Relaxed structures: BiSb3Se3Te3

A uniaxial stress strained a sheet of BiSb3Se3Te3 in its plane, at right angles to a shortest lattice vector. Positive strain is tensile. The atoms and the rest of the lattice relaxed, so that the only stress is the imposed one.

A sheet of BiSb3Se3Te3, +1% uniaxial strain in its plane, at right angles to a shortest lattice vector, relaxed in PBEsol (VASP):
10
Lattice="7.2554 0 0 0 4.1346 0 0 0 20.3489" pbc="T T F"
Te 5.993 2.067 6.509
Se 2.515 0 6.75
Sb 4.785 0 8.23
Bi 1.256 2.067 8.326
Te 7.23 0 10.356
Te 3.666 2.067 10.353
Sb 2.388 0 12.303
Sb 6.048 2.067 12.433
Se 4.828 0 13.828
Se 1.195 2.067 13.803

A sheet of BiSb3Se3Te3, +2% uniaxial strain in its plane, at right angles to a shortest lattice vector, relaxed in PBEsol (VASP):
10
Lattice="7.3273 0 0 0 4.1252 0 0 0 20.3489" pbc="T T F"
Te 6.069 2.063 6.526
Se 2.568 0 6.761
Sb 4.841 0 8.239
Bi 1.284 2.063 8.33
Te 7.309 0 10.351
Te 3.697 2.063 10.356
Sb 2.39 0 12.298
Sb 6.093 2.063 12.426
Se 4.865 0 13.813
Se 1.183 2.063 13.79

A sheet of BiSb3Se3Te3, +3% uniaxial strain in its plane, at right angles to a shortest lattice vector, relaxed in PBEsol (VASP):
10
Lattice="7.3991 0 0 0 4.1154 0 0 0 20.3489" pbc="T T F"
Te 6.145 2.058 6.543
Se 2.622 0 6.772
Sb 4.896 0 8.244
Bi 1.314 2.058 8.336
Te 7.39 0 10.347
Te 3.727 2.058 10.36
Sb 2.388 0 12.289
Sb 6.137 2.058 12.424
Se 4.906 0 13.8
Se 1.169 2.058 13.777

A sheet of BiSb3Se3Te3, +3% uniaxial strain in its plane, at right angles to a shortest lattice vector, other dimensions held, relaxed in PBEsol (VASP):
10
Lattice="7.3991 0 0 0 4.1473 0 0 0 20.3489" pbc="T T F"
Te 6.129 2.074 6.557
Se 2.609 0 6.786
Sb 4.886 0 8.251
Bi 1.307 2.074 8.343
Te 7.392 0 10.346
Te 3.725 2.074 10.36
Sb 2.399 0 12.282
Sb 6.149 2.074 12.418
Se 4.92 0 13.785
Se 1.179 2.074 13.763
